Relaxed structures: WRu2

In WRu2, one W atom in 16 was replaced by Nb or Hf. All runs used one cell of 48 atoms, in which the atoms and the lattice relaxed.

WRu2 (C2/c), relaxed in r2SCAN:
{"group": "C2/c", "cell": {"a": 5.4, "b": 5.399, "c": 12.102, "beta": 102.89}, "sites": [["Ru", "8f", 0.0823, 0.3752, 0.4144], ["Ru", "8f", 0.2492, 0.1251, 0.2485], ["W", "8f", 0.0791, 0.1248, 0.9084]]}

WRu2 (C2/c), relaxed in PBEsol:
{"group": "C2/c", "cell": {"a": 5.386, "b": 5.385, "c": 12.014, "beta": 102.94}, "sites": [["Ru", "8f", 0.0824, 0.3751, 0.4146], ["Ru", "8f", 0.2493, 0.125, 0.2486], ["W", "8f", 0.0793, 0.1249, 0.9088]]}

WRu2 (C2/c), relaxed in HISS:
{"group": "C2/c", "cell": {"a": 5.337, "b": 5.338, "c": 12.09, "beta": 102.73}, "sites": [["Ru", "8f", 0.0818, 0.3748, 0.414], ["Ru", "8f", 0.249, 0.1249, 0.2481], ["W", "8f", 0.0778, 0.1251, 0.9061]]}

WRu2 (C2/c), relaxed in HSE06:
{"group": "C2/c", "cell": {"a": 5.358, "b": 5.359, "c": 12.109, "beta": 102.77}, "sites": [["Ru", "8f", 0.0818, 0.3747, 0.414], ["Ru", "8f", 0.2491, 0.1249, 0.2482], ["W", "8f", 0.0785, 0.1253, 0.9069]]}

Nb substituting for W in WRu2 (C2/c), 1 in 16, relaxed in r2SCAN:
48
Lattice="-7.6409 -0.0006 0.0003 0.0006 7.6387 -0.0004 1.9109 1.9105 -11.8161" pbc="T T T"
Ru -5.729 3.799 -11.774
Ru -1.91 3.815 -11.79
Ru -3.796 5.73 -11.802
Ru -0.023 5.73 -11.801
Ru -1.909 7.644 -11.789
Ru -5.73 7.659 -11.772
W -5.729 5.729 -9.961
W -1.91 5.73 -9.953
W -5.729 1.911 -9.947
W -1.91 1.911 -9.938
Ru -3.818 3.818 -9.868
Ru -0.002 3.818 -9.867
Ru -3.818 7.641 -9.869
Ru -0.001 7.642 -9.866
Ru -3.821 5.726 -7.853
Ru 0.003 5.729 -7.85
Ru -3.819 1.912 -7.848
Ru 0 1.91 -7.846
W -5.737 3.82 -7.787
W -1.902 3.82 -7.782
W -5.726 7.636 -7.787
W -1.913 7.637 -7.782
Ru -5.73 1.909 -5.929
Ru -1.91 1.909 -5.928
Ru -3.82 3.819 -5.896
Ru 0.001 3.819 -5.882
Ru -5.729 5.729 -5.934
Ru -1.91 5.73 -5.933
Ru -3.82 7.639 -5.897
Ru 0.001 7.639 -5.903
W -5.707 3.819 -4.059
W -1.931 3.82 -4.059
Ru -3.82 1.908 -3.974
Ru 0.001 1.895 -3.981
Ru -3.819 5.73 -3.973
Ru 0.001 5.744 -3.98
W -5.731 7.638 -4.04
W -1.906 7.638 -4.041
Ru -5.71 1.888 -1.944
Ru -1.932 1.888 -1.944
W -3.82 3.819 -1.873
Nb 0 3.82 -1.867
Ru -5.709 5.751 -1.944
Ru -1.931 5.751 -1.944
W -3.82 7.638 -1.872
W 0 7.638 -1.872
Ru -5.727 7.638 -0.009
Ru -1.912 7.639 -0.008

Nb substituting for W in WRu2 (C2/c), 1 in 16, relaxed in PBEsol:
48
Lattice="-7.6193 -0.0006 0.0004 0.0006 7.6183 -0.0005 1.9055 1.9055 -11.7292" pbc="T T T"
Ru -5.713 3.791 -11.689
Ru -1.905 3.805 -11.705
Ru -3.787 5.715 -11.718
Ru -0.021 5.715 -11.718
Ru -5.714 7.638 -11.688
Ru -1.904 7.624 -11.704
W -5.713 1.906 -9.869
W -1.905 1.906 -9.861
W -5.713 5.714 -9.882
W -1.905 5.715 -9.874
Ru -3.808 3.808 -9.794
Ru -0.002 3.808 -9.793
Ru -3.808 7.621 -9.795
Ru -0.002 7.621 -9.793
Ru -3.807 1.906 -7.793
Ru 0 1.905 -7.791
Ru -3.81 5.712 -7.797
Ru 0.004 5.714 -7.795
W -5.72 3.81 -7.734
W -1.898 3.81 -7.73
W -5.71 7.616 -7.734
W -1.907 7.617 -7.729
Ru -5.714 1.904 -5.885
Ru -1.905 1.904 -5.884
Ru -3.809 3.809 -5.852
Ru -5.713 5.714 -5.89
Ru -1.904 5.714 -5.887
Ru -3.809 7.618 -5.853
Ru 0.001 7.619 -5.857
Ru 0.001 3.809 -5.841
W -5.694 3.809 -4.022
W -1.923 3.809 -4.022
W -5.714 7.618 -4.005
W -1.902 7.618 -4.006
Ru -3.809 1.903 -3.942
Ru 0.001 1.891 -3.949
Ru -3.809 5.715 -3.942
Ru 0.001 5.727 -3.949
Ru -5.696 1.885 -1.931
Ru -1.924 1.886 -1.932
W -3.81 3.809 -1.863
Nb 0 3.81 -1.855
Ru -5.695 5.734 -1.931
Ru -1.923 5.733 -1.932
W -3.809 7.618 -1.864
W 0 7.618 -1.864
Ru -5.711 7.617 -0.01
Ru -1.907 7.618 -0.01

Nb substituting for W in WRu2 (C2/c), 1 in 16, relaxed in HISS:
48
Lattice="-7.5545 0.0003 0.0042 -0.0003 7.5526 -0.004 1.895 1.8942 -11.814" pbc="T T T"
Ru -5.657 3.762 -11.764
Ru -1.881 3.772 -11.78
Ru -3.747 5.669 -11.803
Ru -0.012 5.669 -11.804
Ru -5.658 7.573 -11.764
Ru -1.88 7.564 -11.779
W -5.654 1.894 -9.969
W -1.878 1.894 -9.96
W -5.655 5.669 -9.985
W -1.878 5.668 -9.982
Ru -3.76 3.777 -9.871
Ru 0.011 3.777 -9.872
Ru -3.76 7.56 -9.873
Ru 0.011 7.56 -9.871
Ru -3.783 1.897 -7.838
Ru -0.004 1.894 -7.836
W -5.677 3.783 -7.758
W -1.881 3.781 -7.757
Ru -3.783 5.666 -7.845
Ru -0.004 5.669 -7.843
W -5.662 7.555 -7.76
W -1.896 7.557 -7.758
Ru -5.664 1.894 -5.932
Ru -1.888 1.893 -5.932
Ru -3.777 3.782 -5.889
Ru 0 3.782 -5.872
Ru -5.665 5.671 -5.938
Ru -1.888 5.671 -5.939
Ru -3.777 7.558 -5.893
Ru 0 7.558 -5.902
W -5.643 3.783 -4.081
W -1.908 3.785 -4.084
W -5.666 7.561 -4.065
W -1.885 7.559 -4.068
Ru -3.777 1.897 -3.977
Ru 0.001 1.883 -3.984
Ru -3.777 5.676 -3.979
Ru 0.001 5.689 -3.984
Ru -5.642 1.859 -1.937
Ru -1.908 1.858 -1.939
Nb 0.001 3.772 -1.851
Ru -5.642 5.681 -1.938
Ru -1.908 5.68 -1.94
W -3.776 3.772 -1.845
W -3.776 7.548 -1.847
W 0.001 7.548 -1.846
Ru -5.66 7.55 -0.012
Ru -1.89 7.551 -0.014

Nb substituting for W in WRu2 (C2/c), 1 in 16, relaxed in HSE06:
48
Lattice="-7.5833 -0.0006 0.0018 0.0006 7.5816 -0.0016 1.8987 1.8981 -11.8283" pbc="T T T"
Ru -5.683 3.773 -11.782
Ru -1.893 3.785 -11.798
Ru -3.765 5.688 -11.816
Ru -0.018 5.688 -11.816
Ru -5.683 7.601 -11.781
Ru -1.892 7.59 -11.796
W -5.682 1.898 -9.974
W -1.892 1.899 -9.964
W -5.682 5.688 -9.989
W -1.891 5.688 -9.983
Ru -3.783 3.789 -9.884
Ru 0.004 3.789 -9.883
Ru -3.783 7.586 -9.884
Ru 0.004 7.586 -9.882
Ru -3.794 5.685 -7.855
Ru 0 5.688 -7.853
Ru -3.793 1.9 -7.85
Ru -0.002 1.899 -7.847
W -5.695 3.794 -7.778
W -1.888 3.793 -7.775
W -5.683 7.581 -7.778
W -1.9 7.582 -7.775
Ru -5.686 1.897 -5.938
Ru -1.895 1.897 -5.937
Ru -3.792 3.792 -5.897
Ru 0 3.793 -5.883
Ru -5.686 5.689 -5.944
Ru -1.895 5.689 -5.943
Ru -3.791 7.583 -5.901
Ru 0.001 7.584 -5.907
W -5.666 3.793 -4.078
W -1.914 3.794 -4.079
W -5.687 7.584 -4.061
W -1.892 7.583 -4.062
Ru -3.792 1.898 -3.983
Ru 0.001 1.885 -3.989
Ru -3.791 5.691 -3.982
Ru 0.001 5.705 -3.988
Ru -5.666 1.871 -1.94
Ru -1.916 1.87 -1.941
W -3.791 3.79 -1.858
Nb 0 3.79 -1.857
Ru -5.665 5.705 -1.94
Ru -1.915 5.705 -1.941
W -3.791 7.579 -1.858
W 0 7.58 -1.858
Ru -5.682 7.58 -0.012
Ru -1.898 7.581 -0.012

Hf substituting for W in WRu2 (C2/c), 1 in 16, relaxed in r2SCAN:
48
Lattice="-7.6529 -0.0006 0.0007 0.0006 7.6438 -0.0006 1.9144 1.912 -11.8329" pbc="T T T"
Ru -5.737 3.78 -11.766
Ru -1.913 3.813 -11.799
Ru -3.775 5.735 -11.781
Ru -0.048 5.734 -11.78
Ru -5.738 7.686 -11.764
Ru -1.911 7.655 -11.796
W -5.737 1.913 -9.961
W -5.737 5.733 -9.987
W -1.912 5.733 -9.974
W -1.913 1.913 -9.945
Ru -3.821 3.818 -9.877
Ru -0.002 3.818 -9.874
Ru -3.82 7.65 -9.878
Ru -0.002 7.65 -9.873
Ru -3.825 1.915 -7.856
Ru -0.002 1.914 -7.852
Ru -3.831 5.729 -7.864
Ru 0.005 5.732 -7.859
W -5.753 3.825 -7.805
W -1.899 3.823 -7.796
W -5.733 7.64 -7.803
W -1.918 7.643 -7.795
Ru -5.738 5.734 -5.953
Ru -5.739 1.91 -5.943
Ru -1.913 1.911 -5.94
Ru -3.827 3.822 -5.91
Ru 0.001 3.822 -5.88
Ru -1.913 5.734 -5.95
Ru -3.827 7.644 -5.914
Ru 0.001 7.644 -5.918
W -5.691 3.822 -4.084
W -1.959 3.824 -4.085
Ru -3.827 1.909 -3.991
Ru 0.001 1.877 -4.005
Ru -3.825 5.736 -3.989
Ru 0.001 5.768 -4.003
W -5.739 7.643 -4.048
W -1.911 7.643 -4.049
Ru -5.694 1.864 -1.951
Ru -1.959 1.865 -1.952
Ru -5.694 5.778 -1.951
Ru -1.958 5.777 -1.951
W -3.826 3.822 -1.875
Hf 0 3.822 -1.878
W -3.825 7.643 -1.874
W 0 7.643 -1.875
Ru -1.918 0 0.001
Ru -5.734 7.642 0

Hf substituting for W in WRu2 (C2/c), 1 in 16, relaxed in PBEsol:
48
Lattice="-7.6291 -0.0004 0.0005 0.0004 7.6223 -0.0005 1.9082 1.9065 -11.7486" pbc="T T T"
Ru -5.72 3.771 -11.684
Ru -1.907 3.804 -11.718
Ru -3.766 5.719 -11.701
Ru -0.046 5.718 -11.7
Ru -1.906 7.632 -11.715
Ru -5.721 7.663 -11.682
W -5.719 1.907 -9.885
W -1.908 1.908 -9.871
W -5.72 5.717 -9.909
W -1.907 5.717 -9.897
Ru -3.81 3.808 -9.805
Ru -0.002 3.808 -9.802
Ru -3.81 7.627 -9.807
Ru -0.002 7.628 -9.802
Ru -3.812 1.909 -7.803
Ru -0.002 1.907 -7.8
W -5.733 3.815 -7.753
Ru -3.818 5.714 -7.809
Ru 0.005 5.717 -7.806
W -5.716 7.618 -7.751
W -1.894 3.813 -7.745
W -1.912 7.621 -7.743
Ru -5.721 1.905 -5.9
Ru -1.907 1.905 -5.897
Ru -3.815 3.811 -5.868
Ru -5.72 5.718 -5.909
Ru -1.907 5.718 -5.905
Ru -3.815 7.622 -5.87
Ru 0.001 7.623 -5.873
Ru 0.001 3.811 -5.843
Ru -3.815 1.903 -3.958
Ru 0.001 1.874 -3.975
W -5.677 3.811 -4.049
W -1.95 3.812 -4.05
Ru -3.814 5.72 -3.956
Ru 0.001 5.749 -3.973
W -5.721 7.621 -4.014
W -1.906 7.622 -4.015
Ru -5.68 1.862 -1.939
Ru -1.95 1.863 -1.939
W -3.814 3.811 -1.865
Hf 0 3.811 -1.866
Ru -5.679 5.76 -1.938
Ru -1.949 5.759 -1.939
W -3.813 7.622 -1.865
W -0.001 7.622 -1.867
Ru -1.911 0 -0.002
Ru -5.717 7.621 -0.002

Hf substituting for W in WRu2 (C2/c), 1 in 16, relaxed in HISS:
48
Lattice="-7.5666 -0.0002 0.0031 0.0002 7.5579 -0.0031 1.8965 1.8944 -11.8345" pbc="T T T"
Ru -5.667 3.745 -11.761
Ru -1.886 3.769 -11.786
Ru -3.732 5.672 -11.786
Ru -0.037 5.672 -11.787
Ru -5.668 7.596 -11.758
Ru -1.885 7.574 -11.781
W -5.666 1.895 -9.991
W -1.883 1.895 -9.974
W -5.666 5.671 -10.015
W -1.884 5.671 -10.01
Ru -3.766 3.775 -9.883
Ru 0.005 3.774 -9.88
Ru -3.767 7.568 -9.882
Ru 0.005 7.568 -9.878
Ru -3.789 5.665 -7.859
Ru -0.001 5.667 -7.852
Ru -3.789 1.9 -7.85
Ru -0.003 1.9 -7.843
W -5.692 3.786 -7.779
W -1.877 3.782 -7.775
W -5.67 7.557 -7.778
W -1.898 7.562 -7.774
Ru -5.673 1.893 -5.952
Ru -5.674 5.673 -5.961
Ru -1.892 5.674 -5.962
Ru -1.892 1.893 -5.948
Ru -3.783 3.784 -5.901
Ru 0.001 3.784 -5.862
Ru -3.783 7.562 -5.919
Ru 0.001 7.562 -5.917
W -5.629 3.783 -4.109
W -1.936 3.787 -4.112
W -5.67 7.566 -4.078
W -1.894 7.561 -4.08
Ru -3.784 1.896 -3.996
Ru 0.001 1.854 -4.007
Ru -3.783 5.678 -3.997
Ru 0.001 5.719 -4.006
Ru -1.938 1.832 -1.95
Ru -5.625 1.833 -1.948
Hf 0.001 3.776 -1.874
Ru -5.624 5.713 -1.947
Ru -1.94 5.714 -1.949
W -3.781 3.775 -1.847
W -3.782 7.554 -1.846
W 0.001 7.553 -1.845
Ru -5.667 7.555 -0.001
Ru -1.895 7.556 -0.001

Hf substituting for W in WRu2 (C2/c), 1 in 16, relaxed in HSE06:
48
Lattice="-7.5963 -0.001 0.0026 0.001 7.587 -0.0022 1.9034 1.9004 -11.849" pbc="T T T"
Ru -5.69 3.755 -11.777
Ru -1.894 3.783 -11.806
Ru -3.743 5.693 -11.796
Ru -0.042 5.693 -11.796
Ru -5.691 7.628 -11.774
Ru -1.893 7.602 -11.801
W -5.689 1.9 -9.992
W -1.893 1.901 -9.974
W -5.689 5.691 -10.019
W -1.892 5.691 -10.01
Ru -3.784 3.788 -9.895
Ru 0.005 3.789 -9.892
Ru -3.784 7.596 -9.895
Ru 0.005 7.596 -9.89
Ru -3.8 1.905 -7.86
Ru -0.003 1.904 -7.854
Ru -3.804 5.687 -7.87
Ru 0.001 5.689 -7.863
W -5.713 3.799 -7.799
W -1.884 3.796 -7.792
W -5.69 7.585 -7.797
W -1.905 7.59 -7.79
Ru -5.696 1.898 -5.955
Ru -1.898 1.899 -5.951
Ru -5.696 5.693 -5.967
Ru -1.898 5.694 -5.966
Ru -3.798 3.796 -5.912
Ru 0.001 3.797 -5.877
Ru -3.798 7.589 -5.923
Ru 0.002 7.59 -5.925
W -5.649 3.796 -4.106
W -1.944 3.8 -4.109
W -5.694 7.591 -4.071
W -1.898 7.588 -4.074
Ru -3.799 1.901 -4
Ru 0.002 1.862 -4.014
Ru -3.797 5.697 -3.999
Ru 0.002 5.735 -4.012
Ru -1.946 1.843 -1.951
Ru -1.946 5.735 -1.95
Ru -5.647 1.843 -1.95
W -3.796 3.791 -1.861
Hf 0.001 3.791 -1.878
Ru -5.646 5.735 -1.948
W -3.796 7.583 -1.859
W 0.001 7.585 -1.86
Ru -5.688 7.584 -0.001
Ru -1.903 7.586 -0.001
